Orthorhombic CsNbS3 from first principles

This crystal was built from KNbO3 (Amm2) by replacing O by S, then replacing K by Cs.

How was it computed?
PBEsol: plane-wave DFT (Quantum ESPRESSO), gave the structure
HSE06: hybrid DFT (VASP), at the PBEsol geometry
r2SCAN: meta-GGA DFT (GPAW), relaxed for itself
TASK: meta-GGA DFT (VASP), at the PBEsol geometry

Computing times, on virtual CPUs of a shared Intel Xeon server
Method | k-points | One run
PBEsol (Quantum ESPRESSO) | 5×5×5 | 3 min on 1 CPU
r2SCAN (GPAW) | 5×5×5 | not given
TASK (VASP) | 5×5×5 | not given
HSE06 (VASP) | 3×3×3 | not given
RPA@r2SCAN (VASP) | n/a | not given
PBEsol+DMFT (w2dynamics) | 8×6×6 | not given
One run is the wall time to compute the 5-atom cell from scratch, at fixed geometry with those k-points, plus any analysis of its bands, orbitals and charges, which differs between methods. The RPA's time for a cell covers about twenty starts of its program, on the primitive cell and several k-meshes, which count as one run. DMFT's k-points and times are for primitive cells, which can have fewer atoms, and one run covers its bands and all the iterations of its loop.

The cell's proportions changed by 26% as it relaxed. The formation energy's elemental references include the S8 molecule. TASK is a meta-GGA for band gaps, whose exchange depends strongly on the kinetic energy density, with LDA correlation.

Where are the atoms?
The crystal is orthorhombic (Amm2). Its primitive cell in extended XYZ format, in Å:
5
Lattice="0 0 -4.2769 4.1806 3.8415 0 4.1806 -3.8415 0" pbc="T T T"
S 3.688 0 0
S 6.11 -1.737 -2.138
S 6.11 1.737 -2.138
Cs 0.055 0 0
Nb 4.748 0 -2.138

Nb has 4 S at 2.21 to 2.39 Å.

What does the calculation predict?
Band gap (eV): PBEsol gives 0.95, HSE06 gives 1.71, r2SCAN gives 1.55, TASK gives 1.67
Formation energy (eV/atom): PBEsol gives −1.042, r2SCAN gives −1.285
Volume per atom (Å³): PBEsol gives 27.47, r2SCAN gives 30.19
Harmonic-mean electron mass (m_e): r2SCAN gives 0.675, TASK gives 0.981
Harmonic-mean hole mass (m_e): r2SCAN gives 1.08, TASK gives 0.85

In PBEsol the gap is indirect; the valence edge is mainly S p; the conduction edge is mainly Nb d. Local-orbital PBEsol in the program SIESTA has no result, as it relaxes the crystal to another structure. The machine-learned potential PET-OMAD-S has no result, as it relaxes the crystal to another structure. Dynamical mean-field theory (PBEsol+DMFT in w2dynamics; U = 3 eV and J = 0.48 eV on Nb d; a static U of 3 eV on S p) describes the paramagnet at 600 K. Such results depend on U and J, and a gap is typically 0.6 eV off. The paramagnet is an insulator, whose states are 4% Nb d just below the gap and 67% just above. It has a gap of about 1.2 eV and no large unscreened d moment.

What is known of its stability?
The RPA's numerical error is about 5 meV per atom in a crystal with a clear gap and 15 in one without, or at times three times that, so it doesn't resolve smaller differences. In RPA@r2SCAN (VASP), at the PBEsol geometry and so with some strain energy, this crystal's formation energy from the elements is −1.249 eV/atom.